Tetragonal Li2Co3Ni3C2 from first principles

This crystal was built from Mg2Co3Ni3C2 (P-4m2; itself made from MgCNi3 by substitution) by replacing Mg by Li.

How was it computed?
PBEsol: plane-wave DFT (VASP), gave the structure
PET-OMat-S: machine-learned potential, relaxed for itself
r2SCAN: meta-GGA DFT (our DFT code), at the PBEsol geometry
RPBE: plane-wave DFT (our DFT code), relaxed for itself

Computing times, on virtual CPUs of a shared Intel Xeon (Granite Rapids) server
Method | k-points | One run
PBEsol (VASP) | 9×9×5 | not given
RPBE (our DFT code) | 9×9×5 | 80 s on 2 CPUs
r2SCAN (our DFT code) | 9×9×5 | 3.4 min on 4 CPUs
PET-OMat-S | n/a | under 1 s on 1 CPU
One run is the wall time to compute the 10-atom cell from scratch, at fixed geometry with those k-points, plus any analysis of its bands, orbitals and charges, which differs between methods.

The density of states is a broadened average over interpolated bands, and can be 20% or more from the value at the Fermi level itself. The formation energy's elemental references include diamond-cubic C. The spins were started parallel, and another order may lie lower.

Where are the atoms?
data_Li2Co3Ni3C2
_symmetry_space_group_name_H-M 'P-4m2'
_symmetry_Int_Tables_number 115
_cell_length_a 3.685
_cell_length_b 3.685
_cell_length_c 7.387
_cell_angle_alpha 90
_cell_angle_beta 90
_cell_angle_gamma 90
loop_
_atom_site_label
_atom_site_fract_x
_atom_site_fract_y
_atom_site_fract_z
C1 0.5 0.5 0.2505
Li1 0 0 0
Li2 0 0 0.5
Co1 0 0.5 0.2575
Co2 0.5 0.5 0.5
Ni1 0.5 0.5 0
Ni2 0.5 0 0.2543

What does the calculation predict?
Property | PBEsol | PET-OMat-S | r2SCAN | RPBE
Formation energy (eV/atom) | −0.026 | −0.026 | n/a | −0.022
Spin moment per atom (μB) | 0.12 | n/a | 0.53 | 0.14
Volume per atom (Å³) | 10.03 | 10.33 | n/a | 10.67
Bulk modulus (GPa) | n/a | 170 | n/a | n/a
Density of states at E_F (states/eV per atom) | 0.74 | n/a | 0.67 | 0.72

It has no band gap in PBEsol, and the states at the Fermi level are mainly Co d and Ni d.

What is known of its stability?
At 0 K, PET-OMat-S finds no imaginary vibration in a supercell of 40 atoms.